Relaxed structures: PdSe2

The amount of Sb in PdSe2 was varied, by putting it in place of one Se atom in cells of 24 and 12 atoms. In each cell the atoms and the lattice relaxed.

Sb substituting for Se in PdSe2 (Pa-3), 6.25% Sb, relaxed in rev-vdW-DF2 (VASP):
24
Lattice="-0.023 6.2358 6.2351 0.0008 -6.2585 6.2582 6.2363 -0.0233 6.2353" pbc="T T T"
Se 0.709 0.71 2.418
Pd 3.095 -0.016 3.155
Se 0.723 -3.862 5.533
Se 0.698 2.377 5.528
Se 2.435 -0.695 5.563
Pd 3.114 -3.104 6.223
Pd 0.026 -0.035 6.242
Pd 6.226 -0.014 6.241
Pd 3.112 3.096 6.245
Se 3.849 0.719 6.977
Se 2.4 -2.432 8.634
Se 2.381 3.829 8.632
Se 0.703 0.695 8.664
Pd -0.006 -3.136 9.38
Pd 3.117 -0.017 9.354
Se 3.824 -3.852 10.09
Se 5.504 -0.749 10.087
Se 3.817 2.395 10.072
Se 2.304 -0.827 11.69
Se 5.525 -2.444 13.203
Sb 3.831 0.701 13.217
Se 5.513 3.809 13.188
Pd 6.209 3.078 15.595
Se 5.484 -0.754 16.32

Sb substituting for Se in PdSe2 (Pa-3), 12.5% Sb, relaxed in rev-vdW-DF2 (VASP):
{"group": "R3", "cell": {"a": 8.888, "c": 10.798}, "sites": [["Pd", "3a", 0, 0, 0.4999], ["Pd", "9b", 0.1675, 0.337, 0.8328], ["Sb", "3a", 0, 0, 0.8793], ["Se", "3a", 0, 0, 0.1221], ["Se", "9b", 0.0118, 0.754, 0.3729], ["Se", "9b", 0.0905, 0.408, 0.2938]]}
